Relaxed structures: CuAlSe2

In CuAlSe2, every Cu atom was replaced by Li, Ag or Au. Each began in the structure of CuAlSe2, and the atoms and the lattice relaxed within its symmetry.

CuAlSe2 (R3m), relaxed in PBEsol (Quantum ESPRESSO):
{"group": "R3m", "cell": {"a": 3.956, "c": 18.966}, "sites": [["Al", "3a", 0, 0, 0.491], ["Cu", "3a", 0, 0, 0.0108], ["Se", "3a", 0, 0, 0.3693], ["Se", "3a", 0, 0, 0.879]]}

CuAlSe2 (R3m), relaxed in PBEsol+D3(BJ) (VASP):
{"group": "R3m", "cell": {"a": 3.923, "c": 18.752}, "sites": [["Al", "3a", 0, 0, 0.5088], ["Cu", "3a", 0, 0, 0.9894], ["Se", "3a", 0, 0, 0.1207], ["Se", "3a", 0, 0, 0.6311]]}

CuAlSe2 (R3m), relaxed in vdW-DF-cx (SIESTA):
{"group": "R3m", "cell": {"a": 4.021, "c": 19.176}, "sites": [["Al", "3a", 0, 0, 0.5091], ["Cu", "3a", 0, 0, 0.9882], ["Se", "3a", 0, 0, 0.1221], ["Se", "3a", 0, 0, 0.6306]]}

LiAlSe2 (R3m), relaxed in r2SCAN (VASP):
{"group": "R3m", "cell": {"a": 3.975, "c": 20.2}, "sites": [["Al", "3a", 0, 0, 0.4892], ["Li", "3a", 0, 0, 0.0091], ["Se", "3a", 0, 0, 0.3776], ["Se", "3a", 0, 0, 0.8741]]}

LiAlSe2 (R3m), relaxed in PBEsol+D3(BJ) (VASP):
{"group": "R3m", "cell": {"a": 3.923, "c": 19.626}, "sites": [["Al", "3a", 0, 0, 0.5102], ["Li", "3a", 0, 0, 0.9917], ["Se", "3a", 0, 0, 0.1231], ["Se", "3a", 0, 0, 0.625]]}

LiAlSe2 (R3m), relaxed in vdW-DF-cx (SIESTA):
{"group": "R3m", "cell": {"a": 3.999, "c": 20.22}, "sites": [["Al", "3a", 0, 0, 0.5105], ["Li", "3a", 0, 0, 0.9918], ["Se", "3a", 0, 0, 0.1243], ["Se", "3a", 0, 0, 0.6234]]}

AgAlSe2 (R3m), unstable to distortion according to a learned potential, relaxed in r2SCAN (VASP):
{"group": "R3m", "cell": {"a": 4.087, "c": 20.791}, "sites": [["Ag", "3a", 0, 0, 0.9996], ["Al", "3a", 0, 0, 0.5073], ["Se", "3a", 0, 0, 0.127], ["Se", "3a", 0, 0, 0.616]]}

AgAlSe2 (R3m), unstable to distortion according to a learned potential, relaxed in PBEsol (Quantum ESPRESSO):
{"group": "R3m", "cell": {"a": 4.117, "c": 20.185}, "sites": [["Ag", "3a", 0, 0, 0.9962], ["Al", "3a", 0, 0, 0.5069], ["Se", "3a", 0, 0, 0.1266], ["Se", "3a", 0, 0, 0.6203]]}

AgAlSe2 (R3m), unstable to distortion according to a learned potential, relaxed in PBEsol+D3(BJ) (VASP):
{"group": "R3m", "cell": {"a": 4.062, "c": 20.059}, "sites": [["Ag", "3a", 0, 0, 0.9975], ["Al", "3a", 0, 0, 0.5066], ["Se", "3a", 0, 0, 0.1261], ["Se", "3a", 0, 0, 0.6198]]}

AgAlSe2 (R3m), unstable to distortion according to a learned potential, relaxed in vdW-DF-cx (SIESTA):
{"group": "R3m", "cell": {"a": 4.135, "c": 20.695}, "sites": [["Ag", "3a", 0, 0, 0.998], ["Al", "3a", 0, 0, 0.507], ["Se", "3a", 0, 0, 0.1267], ["Se", "3a", 0, 0, 0.6183]]}

AuAlSe2 (R3m), unstable to distortion according to a learned potential, relaxed in r2SCAN (VASP):
{"group": "R3m", "cell": {"a": 4.225, "c": 20.035}, "sites": [["Al", "3a", 0, 0, 0.511], ["Au", "3a", 0, 0, 0.9745], ["Se", "3a", 0, 0, 0.1357], ["Se", "3a", 0, 0, 0.6288]]}

AuAlSe2 (R3m), unstable to distortion according to a learned potential, relaxed in PBEsol+D3(BJ) (VASP):
{"group": "R3m", "cell": {"a": 4.177, "c": 18.985}, "sites": [["Al", "3a", 0, 0, 0.507], ["Au", "3a", 0, 0, 0.9826], ["Se", "3a", 0, 0, 0.1303], ["Se", "3a", 0, 0, 0.6301]]}

AuAlSe2 (R3m), unstable to distortion according to a learned potential, relaxed in vdW-DF-cx (SIESTA):
{"group": "R3m", "cell": {"a": 4.286, "c": 19.41}, "sites": [["Al", "3a", 0, 0, 0.5081], ["Au", "3a", 0, 0, 0.9796], ["Se", "3a", 0, 0, 0.1318], ["Se", "3a", 0, 0, 0.6305]]}
